Relaxed structures: TaC

In TaC, one Ta atom in 16 was replaced by Mg or Y. All runs used one cell of 32 atoms, in which the atoms and the lattice relaxed.

Mg substituting for Ta in TaC (Fm-3m), 1 in 16, relaxed in r2SCAN:
{"group": "Im-3m", "cell": {"a": 8.922}, "sites": [["C", "8c", 0.25, 0.25, 0.25], ["C", "12d", 0, 0.25, 0.5], ["C", "12e", 0, 0, 0.2515], ["Mg", "2a", 0, 0, 0], ["Ta", "6b", 0, 0, 0.5], ["Ta", "24h", 0, 0.2487, 0.2487]]}

Mg substituting for Ta in TaC (Fm-3m), 1 in 16, relaxed in PBEsol:
{"group": "Im-3m", "cell": {"a": 8.878}, "sites": [["C", "8c", 0.25, 0.25, 0.25], ["C", "12d", 0, 0.25, 0.5], ["C", "12e", 0, 0, 0.2514], ["Mg", "2a", 0, 0, 0], ["Ta", "6b", 0, 0, 0.5], ["Ta", "24h", 0, 0.2489, 0.2489]]}

Mg substituting for Ta in TaC (Fm-3m), 1 in 16, relaxed in r2SCAN+SOC:
{"group": "Im-3m", "cell": {"a": 8.918}, "sites": [["C", "8c", 0.25, 0.25, 0.25], ["C", "12d", 0, 0.25, 0.5], ["C", "12e", 0, 0, 0.2516], ["Mg", "2a", 0, 0, 0], ["Ta", "6b", 0, 0, 0.5], ["Ta", "24h", 0, 0.2487, 0.2487]]}

Mg substituting for Ta in TaC (Fm-3m), 1 in 16, relaxed in HSE06:
{"group": "Im-3m", "cell": {"a": 8.897}, "sites": [["C", "8c", 0.25, 0.25, 0.25], ["C", "12d", 0, 0.25, 0.5], ["C", "12e", 0, 0, 0.2516], ["Mg", "2a", 0, 0, 0], ["Ta", "6b", 0, 0, 0.5], ["Ta", "24h", 0, 0.249, 0.249]]}

Y substituting for Ta in TaC (Fm-3m), 1 in 16, relaxed in r2SCAN:
{"group": "Im-3m", "cell": {"a": 8.983}, "sites": [["C", "8c", 0.25, 0.25, 0.25], ["C", "12d", 0, 0.25, 0.5], ["C", "12e", 0, 0, 0.259], ["Ta", "6b", 0, 0, 0.5], ["Ta", "24h", 0, 0.2522, 0.2522], ["Y", "2a", 0, 0, 0]]}

Y substituting for Ta in TaC (Fm-3m), 1 in 16, relaxed in PBEsol:
{"group": "Im-3m", "cell": {"a": 8.934}, "sites": [["C", "8c", 0.25, 0.25, 0.25], ["C", "12d", 0, 0.25, 0.5], ["C", "12e", 0, 0, 0.2585], ["Ta", "6b", 0, 0, 0.5], ["Ta", "24h", 0, 0.2517, 0.2517], ["Y", "2a", 0, 0, 0]]}

Y substituting for Ta in TaC (Fm-3m), 1 in 16, relaxed in r2SCAN+SOC:
{"group": "Im-3m", "cell": {"a": 8.98}, "sites": [["C", "8c", 0.25, 0.25, 0.25], ["C", "12d", 0, 0.25, 0.5], ["C", "12e", 0, 0, 0.2591], ["Ta", "6b", 0, 0, 0.5], ["Ta", "24h", 0, 0.2522, 0.2522], ["Y", "2a", 0, 0, 0]]}

Y substituting for Ta in TaC (Fm-3m), 1 in 16, relaxed in HSE06:
{"group": "Im-3m", "cell": {"a": 8.955}, "sites": [["C", "8c", 0.25, 0.25, 0.25], ["C", "12d", 0, 0.25, 0.5], ["C", "12e", 0, 0, 0.2587], ["Ta", "6b", 0, 0, 0.5], ["Ta", "24h", 0, 0.2522, 0.2522], ["Y", "2a", 0, 0, 0]]}

Y substituting for Ta in TaC (Fm-3m), 1 in 16, relaxed in HSEsol:
{"group": "Im-3m", "cell": {"a": 8.91}, "sites": [["C", "8c", 0.25, 0.25, 0.25], ["C", "12d", 0, 0.25, 0.5], ["C", "12e", 0, 0, 0.2585], ["Ta", "6b", 0, 0, 0.5], ["Ta", "24h", 0, 0.2521, 0.2521], ["Y", "2a", 0, 0, 0]]}
